Relaxed structures from a DFT study of interstitial Al in Si3N4 (P31c)

They can include metastable forms and reference structures, such as a clean host or a free molecule. Learned potentials proposed many of the starting structures, and made any amorphous part.

A periodic cell (AlN48Si36, charge -5), relaxed in DD-RSH-CAM:
85
Lattice="3.8763 -6.7139 5.6197 -7.7525 0 5.6197 -3.8763 -6.7139 -5.6197" pbc="T T T"
N -4.078 -6.788 -3.978
N -2.719 -8.936 -2.633
N -6.4 -6.749 -2.626
N -2.615 -4.644 -2.642
N -5.366 -4.544 -1.387
N -1.725 -11.153 -1.277
N -4.995 -9.376 -1.298
N -3.719 -6.796 -1.282
N -8.976 -6.497 -1.342
Si -5.374 -6.264 -1.296
N -1.208 -2.695 -1.265
Si -3.493 -8.489 -1.167
Si -2.429 -5.677 -1.236
N -7.798 -8.783 -0.121
Si -1.14 -10.075 0.001
Si -6.176 -9.335 0.019
Si -0.13 -7.318 -0.022
N -5.944 -7.178 -0.025
Si -2.408 -2.976 -0.021
Si -5.554 -3.462 0.078
N -2.51 -8.884 0.18
N -2.626 -4.68 0.185
Si -7.781 -6.977 0.372
Al -7.735 -4.548 0.488
N -1.002 -7.051 1.505
N -1.763 -2.383 1.509
N -1.206 -10.85 1.562
N -5.503 -9.046 1.594
Si -10.482 -7.856 1.632
Si -2.539 -7.882 1.6
N -9.175 -6.87 1.587
Si -3.514 -5.097 1.631
N -4.938 -4.128 1.638
Si -1.792 -0.652 1.599
Si 0.232 -11.827 1.652
Si -5.646 -7.294 1.681
N -3.845 -6.773 1.664
N -7.712 -4.52 2.547
N -0.006 -4.508 2.463
Si -7.818 -6.37 2.62
N -3.883 -11.196 2.651
Si -0.258 -6.178 2.794
Si 1.557 -3.875 2.81
Si -9.099 -3.483 2.804
Si -1.33 -3.456 2.798
Si -4.162 -12.894 2.907
Si -2.287 -10.577 2.857
Si -5.217 -10.118 2.873
Si -6.129 -3.853 2.858
N -6.537 -11.253 3.038
N -2.616 -8.863 3.025
N 1.378 -6.67 3.027
N -2.568 -4.627 3.005
N -6.601 -2.163 2.993
N -6.146 -6.555 3.161
N -5.015 -9.145 4.292
N -8.649 -6.479 4.295
N -1.035 -6.401 4.333
Si -6.546 -12.369 4.408
Si -3.523 -8.298 4.411
N -5.518 -4.294 4.426
Si -7.499 -1.749 4.439
N -3.814 -6.6 4.508
Si 2.156 -6.177 4.474
Si -2.515 -5.502 4.488
Si -5.423 -6.024 4.565
N -0.119 -9.099 5.35
N -7.583 -8.991 5.383
Si -0.397 -7.424 5.61
N -6.986 -11.343 5.722
Si -5.892 -9.838 5.717
Si -5.214 -3.144 5.683
N -2.479 -8.495 5.76
N 1.291 -6.855 5.785
N -2.677 -4.436 5.818
N -6.62 -2.155 5.846
N -6.286 -6.674 5.897
N -1.031 -6.982 7.184
Si -3.54 -4.917 7.243
N -5.048 -4.071 7.163
N -5.539 -8.965 7.254
Si -2.563 -7.752 7.294
Si -5.495 -7.255 7.301
N -3.876 -6.625 7.311
N -3.994 -6.787 10.045

A periodic cell (AlN48Si36, charge +1), relaxed in HSE06:
85
Lattice="3.8763 -6.7139 5.6197 -7.7525 0 5.6197 -3.8763 -6.7139 -5.6197" pbc="T T T"
N -3.865 -6.709 -3.981
N -2.658 -8.822 -2.606
N -6.314 -6.656 -2.576
N -2.598 -4.601 -2.623
N -1.688 -11.112 -1.309
N -5.022 -9.291 -1.288
N -8.792 -6.39 -1.286
N -1.04 -6.414 -1.312
N -5.519 -4.356 -1.297
N -1.202 -2.579 -1.335
Si -3.544 -8.386 -1.177
N -3.866 -6.687 -1.166
Si -5.487 -6.102 -1.164
Si -2.543 -5.587 -1.193
Si -1.34 -9.981 -0.013
Si -6.167 -9.557 -0.01
Si -7.967 -7.234 -0.014
Si -0.216 -7.231 -0.022
Si -5.229 -3.244 -0.015
Si -2.226 -2.898 0.033
N -2.618 -8.815 0.204
N -6.323 -6.699 0.207
N -2.645 -4.552 0.194
N -1.169 -10.828 1.508
N -5.537 -8.997 1.517
N -8.777 -7.004 1.511
N -1.051 -6.958 1.517
N -4.976 -4.017 1.512
N -1.681 -2.287 1.54
Si 0.318 -11.726 1.613
Si -10.301 -7.823 1.618
Si -2.571 -7.811 1.618
Si -5.5 -7.268 1.627
N -3.874 -6.68 1.627
Si -3.534 -4.991 1.626
Si -1.618 -0.543 1.669
N -3.869 -11.165 2.505
N -7.69 -4.499 2.491
N 0.034 -4.435 2.492
Si -9.028 -3.487 2.745
Si -4.08 -12.844 2.835
Si -2.3 -10.521 2.789
Si -5.211 -10.115 2.808
Si -7.955 -6.182 2.795
Si -0.297 -6.072 2.808
Si -6.139 -3.799 2.798
Si 1.607 -3.776 2.789
Si -1.325 -3.41 2.825
N -6.492 -11.257 3.027
N -2.66 -8.824 3.012
N -6.315 -6.684 3.007
N -2.584 -4.597 3.003
N -6.55 -2.125 3.002
N 1.265 -6.855 3.16
Si 0.395 -8.657 3.283
N -5.019 -9.307 4.341
N -5.511 -4.371 4.306
Si -6.447 -12.281 4.423
Si -3.559 -8.381 4.444
N -3.885 -6.688 4.445
N -1.055 -6.384 4.361
Si -5.522 -6.111 4.437
Si -7.428 -1.67 4.419
Si 2.228 -6.122 4.482
Si -2.592 -5.555 4.458
N 0.066 -8.876 5.213
N -7.75 -8.934 5.331
N -3.865 -2.202 5.3
Si -6.174 -9.598 5.607
Si -5.205 -3.254 5.595
Si -0.212 -7.151 5.67
N -6.564 -11.285 5.809
N -2.581 -8.771 5.814
N -6.387 -6.646 5.783
N -2.648 -4.523 5.818
N -6.513 -2.108 5.809
N 1.429 -6.682 5.883
N -5.53 -9.089 7.13
N -5.02 -4.073 7.134
Al -5.454 -7.244 7.215
N -0.973 -7.029 7.186
Si -2.536 -7.791 7.262
N -3.762 -6.634 7.274
Si -3.52 -4.964 7.251
N -3.9 -6.697 10.055

A periodic cell (AlN48Si36, charge +1), relaxed in DD-RSH-CAM:
85
Lattice="3.8763 -6.7139 5.6197 -7.7525 0 5.6197 -3.8763 -6.7139 -5.6197" pbc="T T T"
N -3.868 -6.705 -3.988
N -2.67 -8.824 -2.616
N -6.31 -6.645 -2.58
N -2.592 -4.619 -2.631
N -1.688 -11.107 -1.304
N -5.025 -9.296 -1.285
N -8.79 -6.392 -1.281
N -1.038 -6.417 -1.305
N -5.52 -4.354 -1.293
N -1.218 -2.576 -1.341
Si -3.547 -8.388 -1.182
N -3.866 -6.689 -1.171
Si -5.485 -6.102 -1.164
Si -2.542 -5.591 -1.198
Si -1.337 -9.975 -0.008
Si -6.169 -9.558 -0.005
Si -7.969 -7.239 -0.009
Si -0.212 -7.233 -0.017
Si -5.225 -3.24 -0.014
Si -2.226 -2.903 0.041
N -2.613 -8.806 0.196
N -6.322 -6.711 0.2
N -2.656 -4.552 0.187
N -1.17 -10.826 1.509
N -5.538 -9 1.521
N -8.776 -7.002 1.515
N -1.053 -6.958 1.518
N -4.976 -4.015 1.512
N -1.679 -2.289 1.543
Si 0.319 -11.722 1.607
Si -10.302 -7.819 1.614
Si -2.57 -7.812 1.615
Si -5.497 -7.27 1.623
N -3.872 -6.68 1.622
Si -3.535 -4.992 1.625
Si -1.617 -0.543 1.668
N -3.865 -11.165 2.522
N -7.69 -4.495 2.508
N 0.034 -4.439 2.508
Si -9.036 -3.495 2.738
Si -4.079 -12.841 2.84
Si -2.297 -10.516 2.792
Si -5.207 -10.116 2.812
Si -7.958 -6.176 2.801
Si -0.297 -6.075 2.809
Si -6.14 -3.798 2.8
Si 1.605 -3.776 2.794
Si -1.323 -3.413 2.827
N -6.482 -11.265 3.017
N -2.672 -8.825 3.007
N -6.314 -6.671 2.994
N -2.576 -4.607 3
N -6.562 -2.127 2.996
N 1.264 -6.861 3.168
Si 0.42 -8.644 3.306
N -5.021 -9.306 4.344
N -5.512 -4.366 4.311
Si -6.446 -12.284 4.417
Si -3.561 -8.379 4.44
N -3.887 -6.686 4.44
N -1.05 -6.382 4.363
Si -5.523 -6.108 4.427
Si -7.434 -1.67 4.414
Si 2.232 -6.115 4.483
Si -2.591 -5.559 4.458
N 0.073 -8.866 5.221
N -7.748 -8.933 5.342
N -3.866 -2.204 5.316
Si -6.175 -9.6 5.613
Si -5.208 -3.25 5.602
Si -0.212 -7.145 5.68
N -6.575 -11.285 5.796
N -2.571 -8.762 5.806
N -6.378 -6.659 5.77
N -2.662 -4.522 5.813
N -6.512 -2.099 5.802
N 1.433 -6.689 5.878
N -5.522 -9.092 7.127
N -5.022 -4.073 7.138
Al -5.455 -7.249 7.209
N -0.974 -7.024 7.191
Si -3.523 -4.969 7.249
Si -2.535 -7.79 7.258
N -3.763 -6.639 7.268
N -3.901 -6.698 10.05

A periodic cell (AlN48Si36, charge +2, atomic moments summing to 0.5 μB), relaxed in r2SCAN:
85
Lattice="3.8763 -6.7139 5.6197 -7.7525 0 5.6197 -3.8763 -6.7139 -5.6197" pbc="T T T"
N -3.88 -6.706 -3.957
N -6.325 -6.688 -2.577
N -2.595 -4.612 -2.595
N -2.487 -8.835 -2.545
N -1.685 -11.101 -1.265
N -5.012 -9.327 -1.293
N -1.016 -6.461 -1.315
N -8.774 -6.39 -1.257
N -5.542 -4.395 -1.264
N -1.158 -2.594 -1.281
N -3.864 -6.719 -1.164
Si -5.499 -6.125 -1.162
Si -2.565 -5.589 -1.166
Si -3.556 -8.412 -1.14
Si -6.16 -9.6 -0.004
Si -7.953 -7.26 -0.012
Si -5.221 -3.255 0.004
Si -2.298 -2.878 -0.002
Si -1.403 -10.014 0.054
Si -0.215 -7.182 0.067
N -2.633 -8.821 0.243
N -6.323 -6.72 0.228
N -2.639 -4.579 0.216
N -5.525 -9.017 1.52
N -5.021 -4.078 1.533
N -1.673 -2.304 1.531
N -1.137 -10.779 1.566
Si -10.341 -7.819 1.609
Si -5.492 -7.283 1.635
N -8.762 -7.035 1.57
N -1.027 -7.017 1.563
Si -3.555 -4.998 1.642
Si 0.324 -11.717 1.654
Si -2.57 -7.829 1.674
N -3.873 -6.698 1.655
Si -1.642 -0.572 1.653
N -3.862 -11.182 2.511
N -0.022 -4.458 2.491
N -7.737 -4.394 2.472
Si -4.09 -12.87 2.821
Si -2.3 -10.526 2.845
Si -5.206 -10.148 2.804
Si -0.227 -6.148 2.844
Si -7.965 -6.036 2.779
Si 1.552 -3.895 2.799
Si -6.147 -3.771 2.805
Si -9.117 -3.398 2.813
Si -1.381 -3.433 2.805
N -6.504 -11.294 3.031
N -2.669 -8.841 3.049
N -6.371 -6.716 3.038
N 1.429 -6.646 3.032
N -2.64 -4.591 3.036
N -6.522 -2.101 3.044
Al -8.129 -8.646 3.284
N -5.049 -9.306 4.338
N -5.572 -4.39 4.334
N -1.03 -6.394 4.359
Si -6.43 -12.294 4.452
Si -3.56 -8.399 4.471
N -3.885 -6.702 4.462
Si -5.504 -6.118 4.455
Si 2.256 -6.136 4.472
Si -2.563 -5.583 4.46
Si -7.435 -1.684 4.453
N -7.79 -8.915 5.213
N 0.009 -8.939 5.314
N -3.866 -2.235 5.326
Si -6.158 -9.605 5.62
Si -0.219 -7.253 5.632
Si -5.221 -3.274 5.613
N -6.558 -11.272 5.839
N -6.332 -6.703 5.85
N 1.424 -6.718 5.85
N -2.658 -4.566 5.841
N -6.508 -2.117 5.847
N -2.632 -8.82 5.851
N -5.04 -4.11 7.149
N -5.627 -8.998 7.153
N -1.022 -7 7.162
Si -2.547 -7.818 7.268
Si -5.503 -7.264 7.275
N -3.873 -6.707 7.272
Si -3.544 -5.016 7.258
N -3.868 -6.699 10.09

A periodic cell (AlN48Si36, atomic moments summing to 0.5 μB), relaxed in r2SCAN:
85
Lattice="3.8763 -6.7139 5.6197 -7.7525 0 5.6197 -3.8763 -6.7139 -5.6197" pbc="T T T"
N -3.919 -6.614 -3.946
N -2.597 -4.56 -2.568
N -2.602 -8.85 -2.45
N -6.326 -6.638 -2.543
N -1.018 -6.403 -1.271
N -1.197 -2.463 -1.317
N -1.637 -11.101 -1.197
N -5.01 -9.304 -1.199
N -8.744 -6.369 -1.24
Si -2.547 -5.574 -1.162
N -5.53 -4.358 -1.246
Si -3.52 -8.39 -1.101
N -3.849 -6.697 -1.136
Si -5.464 -6.091 -1.144
Si -7.913 -7.191 0.046
Si -0.18 -7.224 0.005
Si -5.166 -3.24 0.029
Si -2.236 -2.879 0.044
Si -1.32 -9.934 0.059
Si -6.171 -9.553 0.06
N -6.262 -6.704 0.238
N -2.748 -4.553 0.208
N -2.605 -8.789 0.296
Si 0.066 -4.113 0.506
N -8.688 -6.937 1.536
N -1.121 -10.723 1.584
N -5.546 -8.987 1.581
N -0.981 -6.953 1.553
N -5.011 -4.055 1.567
N -1.72 -2.23 1.614
Si 0.326 -11.681 1.675
Al -10.293 -7.794 1.707
Si -2.519 -7.787 1.697
Si -5.471 -7.254 1.676
N -3.84 -6.678 1.698
Si -3.553 -4.979 1.67
Si -1.621 -0.487 1.686
N -3.841 -11.136 2.53
N 0.057 -4.371 2.457
N -7.709 -4.417 2.604
Si -4.076 -12.822 2.846
Si -7.935 -6.126 2.828
Si -0.171 -6.131 2.84
Si -9.087 -3.396 2.836
Si -2.268 -10.487 2.85
Si -5.191 -10.111 2.85
Si -6.123 -3.784 2.854
Si 1.693 -3.747 2.926
Si -1.369 -3.339 2.891
N 1.474 -6.617 3.041
N -2.578 -4.563 3.041
N -6.459 -11.282 3.07
N -2.614 -8.799 3.08
N -6.285 -6.647 3.058
N -6.472 -2.09 3.067
N -5.397 -4.388 4.329
N -4.994 -9.293 4.378
N -0.966 -6.327 4.366
Si -7.418 -1.666 4.444
Si -6.388 -12.262 4.505
Si -3.514 -8.387 4.499
N -3.809 -6.688 4.496
Si -5.435 -6.118 4.464
Si 2.297 -6.118 4.5
Si -2.519 -5.544 4.48
N -7.723 -8.91 5.333
N -3.865 -2.18 5.348
N 0.051 -8.91 5.35
Si -6.15 -9.559 5.645
Si -0.183 -7.227 5.65
Si -5.156 -3.277 5.642
N -6.263 -6.743 5.84
N -6.517 -11.24 5.873
N -2.579 -8.797 5.876
N 1.44 -6.686 5.866
N -2.651 -4.534 5.869
N -6.625 -2.329 5.873
N -5.528 -8.994 7.172
N -0.997 -6.96 7.175
N -4.973 -4.053 7.217
Si -2.508 -7.802 7.291
Si -5.458 -7.266 7.285
N -3.831 -6.686 7.305
Si -3.509 -4.989 7.31
N -3.815 -6.685 10.12

A periodic cell (AlN48Si36, charge -2, atomic moments summing to 0.5 μB), relaxed in r2SCAN:
85
Lattice="3.8763 -6.7139 5.6197 -7.7525 0 5.6197 -3.8763 -6.7139 -5.6197" pbc="T T T"
N -3.873 -6.669 -3.964
N -2.699 -8.853 -2.63
N -6.336 -6.666 -2.596
N -2.665 -4.531 -2.609
N -1.155 -6.431 -1.412
N -1.156 -2.486 -1.363
N -1.731 -11.103 -1.254
N -8.765 -6.422 -1.298
N -5.563 -4.412 -1.288
N -5.045 -9.38 -1.24
Si -3.577 -8.429 -1.175
N -3.935 -6.751 -1.199
Si -5.542 -6.146 -1.158
Si -2.631 -5.615 -1.241
Si -1.325 -9.957 -0.009
Si -6.25 -9.636 0.008
Si -8.032 -7.367 -0.023
Al -0.224 -7.199 -0.033
Si -5.087 -3.303 -0.022
N -2.9 -4.646 0.139
Si -2.05 -3.072 0.07
N -2.628 -8.819 0.202
N -6.371 -6.804 0.191
Si 0.029 -4.351 0.506
N -1.157 -10.802 1.51
N -5.587 -9.061 1.527
N -8.763 -6.995 1.516
N -5.049 -4.116 1.525
Si 0.326 -11.688 1.621
Si -10.299 -7.77 1.636
Si -2.56 -7.844 1.644
Si -5.546 -7.332 1.623
N -1.066 -7.032 1.62
N -3.917 -6.763 1.643
Si -3.607 -5.064 1.636
N -1.733 -2.258 1.631
Si -1.623 -0.543 1.652
N -3.86 -11.199 2.465
N -7.743 -4.459 2.529
N 0.014 -4.479 2.466
Si -4.094 -12.878 2.796
Si -2.289 -10.561 2.796
Si -5.196 -10.159 2.802
Si -7.984 -6.153 2.803
Si -0.211 -6.232 2.832
Si -6.152 -3.832 2.809
Si 1.63 -3.805 2.83
Si -9.1 -3.412 2.802
Si -1.391 -3.423 2.844
N -6.451 -11.326 3.029
N -2.662 -8.888 3.008
N -6.342 -6.72 3.01
N 1.456 -6.68 2.992
N -2.602 -4.647 2.997
N -6.494 -2.135 3.003
N -5.409 -4.455 4.241
N -4.989 -9.359 4.337
N -3.802 -6.762 4.414
N -0.958 -6.408 4.382
Si -5.437 -6.178 4.403
Si 2.253 -6.12 4.436
Si -2.515 -5.626 4.446
Si -7.417 -1.618 4.38
Si -6.396 -12.293 4.456
Si -3.507 -8.458 4.451
N -7.727 -9.005 5.251
N 0.15 -8.997 5.338
N -3.963 -2.341 5.341
Si -6.175 -9.59 5.594
Si -0.143 -7.33 5.623
Si -5.489 -3.411 5.679
N -6.488 -11.297 5.842
N -2.527 -8.847 5.803
N -6.174 -6.784 5.794
N 1.465 -6.713 5.836
N -2.631 -4.625 5.836
N -6.44 -1.882 5.755
N -5.526 -9.035 7.121
N -0.974 -7.043 7.139
Si -2.495 -7.862 7.229
Si -5.445 -7.303 7.226
N -4.943 -4.092 7.237
N -3.805 -6.74 7.266
Si -3.506 -5.037 7.269
N -3.867 -6.646 10.034
